Relaxed structures: PtPd2Ni3Si3

One point defect at a time was put into PtPd2Ni3Si3: Pt-on-Si antisite (next to 6 Ni, 2 Pd and 1 Pt); Ni vacancy (site 1 of 2); Pd vacancy. The perfect cell has 36 atoms. Its lattice was held, and the atoms relaxed.

A neutral Pt-on-Si antisite (next to 6 Ni, 2 Pd and 1 Pt) in PtPd2Ni3Si3 (Amm2), 36-atom cell, relaxed in PBEsol:
{"group": "Amm2", "cell": {"a": 10.487, "b": 6.963, "c": 12.184}, "sites": [["Ni", "4d", 0, 0.193, 0.1126], ["Ni", "4e", 0.5, 0.244, 0.3756], ["Ni", "8f", 0.1306, 0.2464, 0.3136], ["Ni", "8f", 0.3746, 0.2433, 0.0608], ["Pd", "4c", 0.21, 0, 0.1573], ["Pd", "4c", 0.2362, 0, 0.6601], ["Pd", "4c", 0.2952, 0, 0.409], ["Pd", "4c", 0.3001, 0, 0.8973], ["Pt", "2a", 0, 0, 0.4627], ["Pt", "2a", 0, 0, 0.7095], ["Pt", "2a", 0, 0, 0.9265], ["Pt", "2b", 0.5, 0, 0.1982], ["Pt", "2b", 0.5, 0, 0.7017], ["Si", "2a", 0, 0, 0.2623], ["Si", "2b", 0.5, 0, 0.5039], ["Si", "2b", 0.5, 0, 0.996], ["Si", "8f", 0.1665, 0.2417, 0.0009], ["Si", "8f", 0.3381, 0.2406, 0.2535]]}

A neutral Ni vacancy (site 1 of 2) in PtPd2Ni3Si3 (Amm2), 36-atom cell, relaxed in PBEsol:
{"group": "Amm2", "cell": {"a": 10.487, "b": 6.963, "c": 12.184}, "sites": [["Ni", "2a", 0, 0, 0.3759], ["Ni", "2b", 0.5, 0, 0.1233], ["Ni", "2b", 0.5, 0, 0.6231], ["Ni", "4c", 0.1264, 0, 0.0641], ["Ni", "4c", 0.1276, 0, 0.5623], ["Ni", "4c", 0.3715, 0, 0.3127], ["Ni", "4c", 0.3718, 0, 0.8125], ["Pd", "8f", 0.1957, 0.243, 0.8993], ["Pd", "8f", 0.2991, 0.2498, 0.1501], ["Pt", "4d", 0, 0.2429, 0.7027], ["Pt", "4e", 0.5, 0.25, 0.9481], ["Si", "4c", 0.1625, 0, 0.7511], ["Si", "4c", 0.1638, 0, 0.2517], ["Si", "4c", 0.334, 0, 0.9995], ["Si", "4c", 0.3342, 0, 0.499], ["Si", "4d", 0, 0.2451, 0.0005], ["Si", "4e", 0.5, 0.2499, 0.7491]]}

A neutral Pd vacancy in PtPd2Ni3Si3 (Amm2), 36-atom cell, relaxed in PBEsol:
35
Lattice="6.9634 0 0 3.4817 0 -6.0919 0 10.4866 0" pbc="T T T"
Si 3.499 7.007 -6.072
Si 6.946 7.007 -6.072
Si 5.223 10.364 -6.019
Pt 8.704 5.249 -5.48
Pt 5.223 5.337 -5.454
Pd 5.223 2.074 -4.87
Pd 8.704 2.124 -4.917
Pd 8.704 8.38 -4.89
Ni 3.463 10.476 -4.562
Ni 6.982 10.476 -4.562
Ni 3.492 3.91 -3.82
Ni 6.953 3.91 -3.82
Ni 3.478 6.59 -3.806
Ni 6.967 6.59 -3.806
Si 3.494 8.755 -3.067
Si 6.951 8.755 -3.067
Si 3.461 1.723 -3.046
Si 6.984 1.723 -3.046
Si 1.741 5.246 -3.041
Si 5.223 5.256 -3.035
Pt 5.223 10.453 -2.472
Pt 1.741 10.446 -2.407
Pd 5.223 7.374 -1.875
Pd 5.223 3.131 -1.84
Pd 1.741 3.151 -1.839
Pd 1.741 7.361 -1.8
Ni 3.484 5.255 -1.502
Ni 6.961 5.255 -1.502
Ni 3.455 1.322 -0.771
Ni 6.99 1.322 -0.771
Ni 3.484 9.149 -0.755
Ni 6.961 9.149 -0.755
Si 5.223 0.01 -0.024
Si 0.024 3.511 -0.001
Si 3.458 3.511 -0.001
